Relaxed structures: Ni7Al2Ga2

Biaxial strain was applied to Ni7Al2Ga2 in the (0001) plane. Positive strain is tensile. Indices refer to the conventional cell of the ordered crystal (P-6m2). The atoms and the rest of the lattice relaxed, so that the only stress is the imposed one.

Ni7Al2Ga2 (P-6m2), -1% biaxial strain in the (0001) plane, relaxed in PBE (VASP):
{"group": "P-6m2", "cell": {"a": 3.969, "c": 9.902}, "sites": [["Al", "1e", "2/3", "1/3", 0], ["Al", "1f", "2/3", "1/3", 0.5], ["Ga", "2h", "1/3", "2/3", 0.2675], ["Ni", "1c", "1/3", "2/3", 0], ["Ni", "2g", 0, 0, 0.1252], ["Ni", "2g", 0, 0, 0.3776], ["Ni", "2i", "2/3", "1/3", 0.25]]}

Ni7Al2Ga2 (P-6m2), -2% biaxial strain in the (0001) plane, relaxed in PBE (VASP):
{"group": "P-6m2", "cell": {"a": 3.929, "c": 9.956}, "sites": [["Al", "1e", "2/3", "1/3", 0], ["Al", "1f", "2/3", "1/3", 0.5], ["Ga", "2h", "1/3", "2/3", 0.2688], ["Ni", "1c", "1/3", "2/3", 0], ["Ni", "2g", 0, 0, 0.1253], ["Ni", "2g", 0, 0, 0.3781], ["Ni", "2i", "2/3", "1/3", 0.2486]]}

Ni7Al2Ga2 (P-6m2), -3% biaxial strain in the (0001) plane, relaxed in PBE (VASP):
{"group": "P-6m2", "cell": {"a": 3.889, "c": 10.015}, "sites": [["Al", "1e", "2/3", "1/3", 0], ["Al", "1f", "2/3", "1/3", 0.5], ["Ga", "2h", "1/3", "2/3", 0.2715], ["Ni", "1c", "1/3", "2/3", 0], ["Ni", "2g", 0, 0, 0.1253], ["Ni", "2g", 0, 0, 0.3786], ["Ni", "2i", "2/3", "1/3", 0.2468]]}

Ni7Al2Ga2 (P-6m2), -3% biaxial strain in the (0001) plane, other dimensions held, relaxed in PBE (VASP):
{"group": "P-6m2", "cell": {"a": 3.889, "c": 9.853}, "sites": [["Al", "1e", "2/3", "1/3", 0], ["Al", "1f", "2/3", "1/3", 0.5], ["Ga", "2h", "1/3", "2/3", 0.2731], ["Ni", "1c", "1/3", "2/3", 0], ["Ni", "2g", 0, 0, 0.1254], ["Ni", "2g", 0, 0, 0.3784], ["Ni", "2i", "2/3", "1/3", 0.2469]]}
